Relaxed structures: Ba2Pd6GaAl

Films of Ba2Pd6GaAl with (11-20) faces were cut to different thicknesses. Each has the bulk's composition, and bare surfaces. Indices refer to the conventional cell of the ordered crystal (R-3). The in-plane lattice was held at the bulk's, and all atoms relaxed.

The (11-20) surface of Ba2Pd6GaAl (R-3), 6.6 Å film, relaxed in PBEsol:
20
Lattice="9.4068 0 0 -0.037 6.6645 0 0 0 19.3621" pbc="T T F"
Pd 4.236 5.055 6.644
Pd 4.865 0.917 7.28
Pd 7.034 2.641 7.539
Ba 7.217 5.928 7.787
Ba 1.998 0.47 8.045
Al 9.375 3.274 7.973
Ga 4.657 3.242 8.224
Pd 2.261 4.025 8.27
Pd 4.382 5.509 9.297
Pd 8.422 1.807 9.631
Pd 5.669 1.525 9.732
Pd 0.265 4.487 10.065
Ga 0.027 0.091 11.138
Pd 2.387 5.971 11.092
Ba 2.687 2.862 11.317
Al 4.716 0.059 11.389
Ba 6.838 4.068 11.575
Pd 7.058 0.691 11.823
Pd 9.227 2.415 12.082
Pd 0.412 4.942 12.718

The (11-20) surface of Ba2Pd6GaAl (R-3), 10.0 Å film, relaxed in PBEsol:
30
Lattice="9.4068 0 0 -0.037 6.6645 0 0 0 22.6814" pbc="T T F"
Pd 4.062 5.148 6.572
Pd 4.873 1.012 7.102
Ba 7.203 5.995 7.577
Pd 7.056 2.733 7.669
Ba 2.013 0.612 7.972
Ga 4.607 3.297 8.103
Al 9.371 3.357 8.125
Pd 2.227 4.162 8.43
Pd 4.438 5.609 9.15
Pd 5.661 1.431 9.588
Pd 8.525 1.7 9.701
Pd 0.223 4.319 10.336
Pd 2.337 5.893 10.868
Ga 0 0 11.341
Al 4.703 0 11.341
Ba 6.642 3.949 11.276
Ba 2.728 2.715 11.405
Pd 7.033 0.772 11.814
Pd 9.147 2.346 12.345
Pd 0.845 4.964 12.981
Pd 3.709 5.234 13.094
Pd 4.931 1.055 13.532
Pd 7.142 2.503 14.252
Al -0.001 3.308 14.556
Ga 4.763 3.368 14.578
Ba 7.357 6.053 14.71
Pd 2.314 3.932 15.013
Ba 2.167 0.669 15.104
Pd 4.497 5.652 15.58
Pd 5.308 1.516 16.11

The (11-20) surface of Ba2Pd6GaAl (R-3), 13.3 Å film, relaxed in PBEsol:
40
Lattice="9.4068 0 0 -0.037 6.6645 0 0 0 26.0007" pbc="T T F"
Pd 4.126 5.109 6.589
Pd 4.892 0.976 7.122
Ba 7.221 5.97 7.586
Pd 7.082 2.673 7.655
Ba 2.026 0.544 7.996
Al -0.011 3.31 8.087
Ga 4.655 3.264 8.123
Pd 2.268 4.102 8.371
Pd 4.454 5.575 9.192
Pd 5.675 1.402 9.611
Pd 8.53 1.733 9.734
Pd 0.27 4.374 10.244
Pd 2.363 5.963 10.92
Ba 6.719 4.003 11.242
Ga 9.4 0.003 11.336
Ba 2.824 2.765 11.314
Al 4.694 6.657 11.398
Pd 7.025 0.809 11.864
Pd 9.182 2.346 12.341
Pd 0.853 4.827 12.861
Pd 3.795 5.17 13.139
Pd 4.91 0.986 13.659
Pd 7.066 2.524 14.137
Al 9.361 3.339 14.603
Ba 1.861 0.568 14.686
Ga 4.691 3.33 14.664
Ba 7.335 5.994 14.759
Pd 2.285 4.034 15.08
Pd 4.378 5.623 15.757
Pd 5.561 1.6 16.267
Pd 8.416 1.931 16.39
Pd 0.194 4.421 16.809
Pd 2.38 5.895 17.63
Al 4.696 0.022 17.914
Ga 0.03 0.068 17.878
Ba 2.659 2.788 18.004
Pd 7.009 0.659 18.346
Ba 6.833 4.026 18.415
Pd 9.2 2.356 18.878
Pd 0.522 4.888 19.412
